Computed properties of KIF2 (R-3m)

KIF2 was built from CsIF2 (R-3m; itself made from CsICl2 by substitution) by replacing Cs by K.

Method
PBEsol: plane-wave DFT (GPAW), gave the structure
PBE0: hybrid DFT (VASP), at the PBEsol geometry
SevenNet-0: machine-learned potential, relaxed for itself

Computing times, on virtual CPUs of a shared server
Method | k-points | One run
PBEsol (GPAW) | 6×6×6 | 38 s on 2 CPUs
PBE0 (VASP) | 3×3×3 | not given
SevenNet-0 | n/a | under 1 s on 1 CPU
One run is the wall time to compute the 4-atom cell from scratch, at fixed geometry with those k-points, plus any analysis of its bands, orbitals and charges, which differs between methods.

A machine-learned potential finds that this structure, once disturbed, distorts and gains at least 70 meV per atom. The PBE0 k-mesh misses a band edge, which was reached by a step of 0.23 eV along the PBEsol bands. Spin-orbit coupling is left out of the properties listed below, though the crystal holds I. The formation energy's elemental references include the I2 molecule.

Structure
The crystal is trigonal (R-3m). Its primitive cell in POSCAR format:
KIF2
1.0
2.9414 1.6982 3.1225
-2.9414 1.6982 3.1225
0 -3.3964 3.1225
F I K
2 1 1
Direct
0.7246 0.7246 0.7246
0.2754 0.2754 0.2754
0.5 0.5 0.5
0 0 0

Properties
Property | Method and value
Band gap (eV) | PBEsol gives 2.56, PBE0 gives 4.80
Formation energy (eV/atom) | PBEsol gives −1.851, SevenNet-0 gives −1.798
Volume per atom (Å³) | PBEsol gives 23.40, SevenNet-0 gives 24.30
Harmonic-mean electron mass (m_e) | PBEsol gives 2.137
Harmonic-mean hole mass (m_e) | PBEsol gives 2.27
Highest TO phonon at Γ (cm⁻¹) | PBEsol gives 453, SevenNet-0 gives 365

In PBEsol the gap is indirect; the valence edge is mainly I p and F p; the conduction edge is mainly I p and F p.

Stability
At 0 K, PBEsol finds it unstable, with imaginary vibration at the zone centre (down to 31i cm⁻¹).